Relaxed structures: Nb3NiZn

A uniaxial stress strained Nb3NiZn along [100]. Positive strain is tensile. The atoms and the rest of the lattice relaxed, so that the only stress is the imposed one.

Nb3NiZn (I4mm), -1.6% uniaxial strain along [100], relaxed in PBE (VASP):
{"group": "Imm2", "cell": {"a": 3.239, "b": 3.318, "c": 14.803}, "sites": [["Nb", "2a", 0, 0, 0.0004], ["Nb", "2a", 0, 0, 0.392], ["Nb", "2a", 0, 0, 0.6047], ["Ni", "2a", 0, 0, 0.7947], ["Zn", "2a", 0, 0, 0.2081]]}

Nb3NiZn (I4mm), -0.8% uniaxial strain along [100], relaxed in PBE (VASP):
{"group": "Imm2", "cell": {"a": 3.266, "b": 3.305, "c": 14.771}, "sites": [["Nb", "2b", 0, 0.5, 0.0005], ["Nb", "2b", 0, 0.5, 0.3921], ["Nb", "2b", 0, 0.5, 0.6047], ["Ni", "2b", 0, 0.5, 0.7947], ["Zn", "2b", 0, 0.5, 0.208]]}

Nb3NiZn (I4mm), +0.8% uniaxial strain along [100], relaxed in PBE (VASP):
{"group": "Imm2", "cell": {"a": 3.279, "b": 3.318, "c": 14.713}, "sites": [["Nb", "2b", 0, 0.5, 0.3952], ["Nb", "2b", 0, 0.5, 0.6078], ["Nb", "2b", 0, 0.5, 0.9993], ["Ni", "2b", 0, 0.5, 0.2053], ["Zn", "2b", 0, 0.5, 0.7923]]}

Nb3NiZn (I4mm), +1.6% uniaxial strain along [100], relaxed in PBE (VASP):
{"group": "Imm2", "cell": {"a": 3.266, "b": 3.345, "c": 14.688}, "sites": [["Nb", "2b", 0, 0.5, 0.3951], ["Nb", "2b", 0, 0.5, 0.6078], ["Nb", "2b", 0, 0.5, 0.9993], ["Ni", "2b", 0, 0.5, 0.2053], ["Zn", "2b", 0, 0.5, 0.7925]]}

Nb3NiZn (I4mm), +1.6% uniaxial strain along [100], other dimensions held, relaxed in PBE (VASP):
{"group": "Imm2", "cell": {"a": 3.292, "b": 3.345, "c": 14.741}, "sites": [["Nb", "2a", 0, 0, 0.3954], ["Nb", "2a", 0, 0, 0.6077], ["Nb", "2a", 0, 0, 0.9993], ["Ni", "2a", 0, 0, 0.205], ["Zn", "2a", 0, 0, 0.7926]]}
